Relaxed structures: TaS2

In TaS2, one Ta atom in 8 (site 2 of 2) was replaced by V or Nb. All runs used one cell of 24 atoms, in which the atoms and the lattice relaxed.

TaS2 (R3m), relaxed in rVV10:
{"group": "R3m", "cell": {"a": 3.382, "c": 36.011}, "sites": [["S", "3a", 0, 0, 0.2903], ["S", "3a", 0, 0, 0.4559], ["S", "3a", 0, 0, 0.5429], ["S", "3a", 0, 0, 0.7097], ["Ta", "3a", 0, 0, 0.166], ["Ta", "3a", 0, 0, 0]]}

V substituting for Ta (site 2 of 2) in TaS2 (R3m), 1 in 8, spin-polarized, relaxed in rVV10:
{"group": "R3m", "cell": {"a": 6.742, "c": 35.955}, "sites": [["S", "3a", 0, 0, 0.2901], ["S", "3a", 0, 0, 0.4564], ["S", "3a", 0, 0, 0.5424], ["S", "3a", 0, 0, 0.7099], ["S", "9b", 0.0001, 0.5, 0.29], ["S", "9b", 0.0002, 0.5001, 0.7099], ["S", "9b", 0.17, 0.34, 0.8757], ["S", "9b", 0.1701, 0.3402, 0.7898], ["Ta", "3a", 0, 0, 0.9999], ["Ta", "9b", 0.0001, 0.5001, 0], ["Ta", "9b", 0.1696, 0.3392, 0.4993], ["V", "3a", 0, 0, 0.166]]}

Nb substituting for Ta (site 2 of 2) in TaS2 (R3m), 1 in 8, relaxed in rVV10:
{"group": "R3m", "cell": {"a": 6.771, "c": 35.921}, "sites": [["Nb", "3a", 0, 0, 0.834], ["S", "3a", 0, 0, 0.2903], ["S", "3a", 0, 0, 0.4582], ["S", "3a", 0, 0, 0.543], ["S", "3a", 0, 0, 0.7098], ["S", "9b", 0.0001, 0.5001, 0.2903], ["S", "9b", 0.0006, 0.5003, 0.4566], ["S", "9b", 0.0008, 0.5004, 0.5446], ["S", "9b", 0.1667, 0.3335, 0.0432], ["Ta", "3a", 0, 0, 0], ["Ta", "9b", 0.0107, 0.5053, 0.834], ["Ta", "9b", 0.1667, 0.3334, 0.3334]]}
